Relaxed structures: Zr2NbC2N

In Zr2NbC2N, one Nb atom in 4 was replaced by Mo, Ta or W. All runs used one cell of 24 atoms, in which the atoms and the lattice relaxed.

Zr2NbC2N (P-3m1), relaxed in r2SCAN (our DFT code):
{"group": "P-3m1", "cell": {"a": 3.256, "c": 7.917}, "sites": [["C", "2d", "1/3", "2/3", 0.8377], ["N", "1b", 0, 0, 0.5], ["Nb", "1a", 0, 0, 0], ["Zr", "2d", "1/3", "2/3", 0.3238]]}

Zr2NbC2N (P-3m1), relaxed in LDA (VASP):
{"group": "P-3m1", "cell": {"a": 3.221, "c": 7.831}, "sites": [["C", "2d", "1/3", "2/3", 0.1626], ["N", "1b", 0, 0, 0.5], ["Nb", "1a", 0, 0, 0], ["Zr", "2d", "1/3", "2/3", 0.6743]]}

Zr2NbC2N (P-3m1), relaxed in r2SCAN+SOC (our DFT code):
{"group": "P-3m1", "cell": {"a": 3.257, "c": 7.916}, "sites": [["C", "2d", "1/3", "2/3", 0.1623], ["N", "1b", 0, 0, 0.5], ["Nb", "1a", 0, 0, 0], ["Zr", "2d", "1/3", "2/3", 0.6764]]}

Mo substituting for Nb in Zr2NbC2N (P-3m1), 1 in 4, relaxed in r2SCAN (our DFT code):
{"group": "P-3m1", "cell": {"a": 6.507, "c": 7.876}, "sites": [["C", "2d", "1/3", "2/3", 0.1619], ["C", "6i", 0.1672, 0.3345, 0.8388], ["Mo", "1a", 0, 0, 0], ["N", "1b", 0, 0, 0.5], ["N", "3f", 0, 0.5, 0.5], ["Nb", "3e", 0, 0.5, 0], ["Zr", "2d", "1/3", "2/3", 0.6767], ["Zr", "6i", 0.1659, 0.3318, 0.3217]]}

Mo substituting for Nb in Zr2NbC2N (P-3m1), 1 in 4, relaxed in PBEsol (our DFT code):
{"group": "P-3m1", "cell": {"a": 6.45, "c": 7.823}, "sites": [["C", "2d", "1/3", "2/3", 0.1608], ["C", "6i", 0.1666, 0.3332, 0.8402], ["Mo", "1a", 0, 0, 0], ["N", "1b", 0, 0, 0.5], ["N", "3f", 0, 0.5, 0.5], ["Nb", "3e", 0, 0.5, 0], ["Zr", "2d", "1/3", "2/3", 0.676], ["Zr", "6i", 0.1661, 0.3323, 0.3237]]}

Mo substituting for Nb in Zr2NbC2N (P-3m1), 1 in 4, relaxed in r2SCAN+SOC (our DFT code):
{"group": "P-3m1", "cell": {"a": 6.507, "c": 7.874}, "sites": [["C", "2d", "1/3", "2/3", 0.1619], ["C", "6i", 0.1673, 0.3345, 0.8388], ["Mo", "1a", 0, 0, 0], ["N", "1b", 0, 0, 0.5], ["N", "3f", 0, 0.5, 0.5], ["Nb", "3e", 0, 0.5, 0], ["Zr", "2d", "1/3", "2/3", 0.6767], ["Zr", "6i", 0.1659, 0.3318, 0.3216]]}

Ta substituting for Nb in Zr2NbC2N (P-3m1), 1 in 4, relaxed in r2SCAN (our DFT code):
{"group": "P-3m1", "cell": {"a": 6.509, "c": 7.914}, "sites": [["C", "2d", "1/3", "2/3", 0.1624], ["C", "6i", 0.1655, 0.331, 0.8387], ["N", "1b", 0, 0, 0.5], ["N", "3f", 0, 0.5, 0.5], ["Nb", "3e", 0, 0.5, 0], ["Ta", "1a", 0, 0, 0], ["Zr", "2d", "1/3", "2/3", 0.6772], ["Zr", "6i", 0.1669, 0.3338, 0.3243]]}

Ta substituting for Nb in Zr2NbC2N (P-3m1), 1 in 4, relaxed in PBEsol (our DFT code):
{"group": "P-3m1", "cell": {"a": 6.456, "c": 7.858}, "sites": [["C", "2d", "1/3", "2/3", 0.1613], ["C", "6i", 0.1658, 0.3316, 0.8395], ["N", "1b", 0, 0, 0.5], ["N", "3f", 0, 0.5, 0.5], ["Nb", "3e", 0, 0.5, 0], ["Ta", "1a", 0, 0, 0], ["Zr", "2d", "1/3", "2/3", 0.6753], ["Zr", "6i", 0.1668, 0.3337, 0.3258]]}

Ta substituting for Nb in Zr2NbC2N (P-3m1), 1 in 4, relaxed in r2SCAN+SOC (our DFT code):
{"group": "P-3m1", "cell": {"a": 6.509, "c": 7.913}, "sites": [["C", "2d", "1/3", "2/3", 0.1624], ["C", "6i", 0.1655, 0.331, 0.8387], ["N", "1b", 0, 0, 0.5], ["N", "3f", 0, 0.5, 0.5], ["Nb", "3e", 0, 0.5, 0], ["Ta", "1a", 0, 0, 0], ["Zr", "2d", "1/3", "2/3", 0.6773], ["Zr", "6i", 0.1669, 0.3338, 0.3242]]}

W substituting for Nb in Zr2NbC2N (P-3m1), 1 in 4, relaxed in r2SCAN (our DFT code):
{"group": "P-3m1", "cell": {"a": 6.499, "c": 7.882}, "sites": [["C", "2d", "1/3", "2/3", 0.1619], ["C", "6i", 0.1654, 0.3307, 0.8403], ["N", "1b", 0, 0, 0.5], ["N", "3f", 0, 0.5, 0.5], ["Nb", "3e", 0, 0.5, 0], ["W", "1a", 0, 0, 0], ["Zr", "2d", "1/3", "2/3", 0.6785], ["Zr", "6i", 0.1665, 0.3329, 0.3231]]}

W substituting for Nb in Zr2NbC2N (P-3m1), 1 in 4, relaxed in PBEsol (our DFT code):
{"group": "P-3m1", "cell": {"a": 6.445, "c": 7.83}, "sites": [["C", "2d", "1/3", "2/3", 0.1609], ["C", "6i", 0.1651, 0.3303, 0.8413], ["N", "1b", 0, 0, 0.5], ["N", "3f", 0, 0.5, 0.5], ["Nb", "3e", 0, 0.5, 0], ["W", "1a", 0, 0, 0], ["Zr", "2d", "1/3", "2/3", 0.6773], ["Zr", "6i", 0.1665, 0.3331, 0.3249]]}

W substituting for Nb in Zr2NbC2N (P-3m1), 1 in 4, relaxed in LDA (VASP):
{"group": "P-3m1", "cell": {"a": 6.427, "c": 7.798}, "sites": [["C", "2d", "1/3", "2/3", 0.1623], ["C", "6i", 0.1648, 0.3296, 0.8403], ["N", "1b", 0, 0, 0.5], ["N", "3f", 0, 0.5, 0.5], ["Nb", "3e", 0, 0.5, 0], ["W", "1a", 0, 0, 0], ["Zr", "2d", "1/3", "2/3", 0.6771], ["Zr", "6i", 0.1665, 0.3331, 0.3252]]}

W substituting for Nb in Zr2NbC2N (P-3m1), 1 in 4, relaxed in r2SCAN+SOC (our DFT code):
{"group": "P-3m1", "cell": {"a": 6.5, "c": 7.879}, "sites": [["C", "2d", "1/3", "2/3", 0.162], ["C", "6i", 0.1654, 0.3307, 0.8403], ["N", "1b", 0, 0, 0.5], ["N", "3f", 0, 0.5, 0.5], ["Nb", "3e", 0, 0.5, 0], ["W", "1a", 0, 0, 0], ["Zr", "2d", "1/3", "2/3", 0.6786], ["Zr", "6i", 0.1664, 0.3329, 0.3229]]}
